Relaxed structures: Mo2S2SeTe

In Mo2S2SeTe, a fraction x of the Mo atoms was replaced by Zr. Every composition used one cell of 12 atoms with 4 of these sites, and the atoms and the lattice relaxed.

Mo2S2SeTe (P1), relaxed in r2SCAN+D3(BJ):
12
Lattice="3.2921 -5.6899 0.0008 3.2933 5.6906 -0.0001 -1.6456 0.9184 6.4595" pbc="T T T"
Mo 1.646 -2.866 0.104
Mo 0 0.021 0.109
Mo 3.293 0.022 0.109
Mo 1.646 2.824 0.103
S 3.292 -1.9 1.575
S 1.647 0.95 1.62
S 4.939 0.951 1.62
S 3.293 3.791 1.574
Te 1.647 -0.974 4.654
Te 1.647 4.716 4.653
Se 0.001 1.864 4.886
Se 3.294 1.865 4.887

Mo2S2SeTe (started in P1), relaxed in rVV10 (doubtful: it relaxed to a cell whose proportions differ from the given one's by over 8%):
{"group": "Cm", "cell": {"a": 13.139, "b": 3.348, "c": 5.783, "beta": 98.17}, "sites": [["Mo", "2a", 0.4912, 0.5, 0.0009], ["Mo", "2a", 0.4917, 0, 0.4936], ["S", "2a", 0.3736, 0, 0.1263], ["S", "2a", 0.3772, 0.5, 0.6262], ["Se", "2a", 0.123, 0.5, 0.206], ["Te", "2a", 0.1413, 0, 0.713]]}

ZrMo3S4Se2Te2 (P1), relaxed in rVV10 (doubtful: it relaxed to a cell whose proportions differ from the given one's by over 8%):
12
Lattice="3.4536 -5.9899 0.0011 3.458 5.9924 -0.0016 -1.7281 0.9663 6.333" pbc="T T T"
Mo 3.462 0.094 0.116
Mo 1.744 2.945 0.127
Mo 5.164 2.933 0.118
Zr -0.001 0.03 0.17
S 3.447 -1.974 1.486
S 1.803 1.037 1.648
S 3.461 3.907 1.566
S 5.116 1.038 1.655
Te 1.724 4.892 4.492
Te 1.724 -1.017 4.57
Se 0.046 1.99 4.718
Se 3.415 1.986 4.711

ZrMoS2SeTe (P1), relaxed in r2SCAN+D3(BJ):
12
Lattice="3.4693 -6.0714 -0.0423 3.47 6.0718 0.0422 -1.7349 1.0254 6.319" pbc="T T T"
Zr 3.469 -5.955 0.124
Mo 1.735 2.971 0.117
Mo 5.205 2.971 0.117
Zr 3.47 0.116 0.166
S 3.469 -2.121 1.469
S 3.47 3.951 1.511
S 1.735 1.091 1.693
S 5.205 1.091 1.693
Te 1.735 -1.084 4.527
Te 1.735 4.988 4.569
Se 0 2.091 4.698
Se 3.469 2.091 4.698

ZrMoS2SeTe (started in P1), relaxed in rVV10 (doubtful: it relaxed to a cell whose proportions differ from the given one's by over 8%):
{"group": "Cm", "cell": {"a": 12.907, "b": 3.516, "c": 6.149, "beta": 99.75}, "sites": [["Mo", "2a", 0.0074, 0.5, 0.5097], ["S", "2a", 0.1189, 0, 0.3902], ["S", "2a", 0.1338, 0.5, 0.8653], ["Se", "2a", 0.3708, 0, 0.7819], ["Te", "2a", 0.3568, 0.5, 0.2974], ["Zr", "2a", 0.0145, 0, 0.9896]]}

Zr3MoS4Se2Te2 (P1), spin-polarized, relaxed in rVV10 (doubtful: it relaxed to a cell whose proportions differ from the given one's by over 8%):
12
Lattice="3.6187 -6.2815 -0.0145 3.6229 6.2839 0.0198 -1.8058 1.0312 6.4708" pbc="T T T"
Mo 5.43 3.106 0.039
Zr 0.006 0.041 0.167
Zr 3.617 0.044 0.179
Zr 1.815 3.106 0.251
S 3.512 -2.139 1.544
S 5.432 1.152 1.625
S 3.729 4.145 1.557
S 1.808 1.045 1.732
Te 1.779 -1.098 4.604
Te 1.847 5.194 4.607
Se 3.625 2.114 4.838
Se 0.009 2.087 4.86

Zr2S2SeTe (Cm), relaxed in r2SCAN+D3(BJ):
{"group": "Cm", "cell": {"a": 13.171, "b": 3.678, "c": 6.37, "beta": 99.16}, "sites": [["S", "2a", 0.1197, 0, 0.3702], ["S", "2a", 0.1245, 0.5, 0.8742], ["Se", "2a", 0.3769, 0, 0.7934], ["Te", "2a", 0.3585, 0.5, 0.2892], ["Zr", "2a", 0.0087, 0, 0.9986], ["Zr", "2a", 0.0137, 0.5, 0.5085]]}

Zr2S2SeTe (Cm), relaxed in rVV10 (doubtful: it relaxed to a cell whose proportions differ from the given one's by over 8%):
{"group": "Cm", "cell": {"a": 13.166, "b": 3.714, "c": 6.435, "beta": 99.57}, "sites": [["S", "2a", 0.1216, 0, 0.3706], ["S", "2a", 0.1258, 0.5, 0.876], ["Se", "2a", 0.374, 0, 0.7911], ["Te", "2a", 0.3564, 0.5, 0.2888], ["Zr", "2a", 0.0078, 0, 0.9981], ["Zr", "2a", 0.0162, 0.5, 0.5095]]}
